Relaxed structures: GaN

In GaN, every Ga atom was replaced by Al, Sc or In. Each began in the structure of GaN, and the atoms and the lattice relaxed within its symmetry.

ScN (P63mc), held on the lattice of GaN, relaxed in PBE (VASP):
{"group": "P6_3mc", "cell": {"a": 3.219, "c": 5.244}, "sites": [["N", "2b", "1/3", "2/3", 0.3776], ["Sc", "2b", "1/3", "2/3", 0.9974]]}
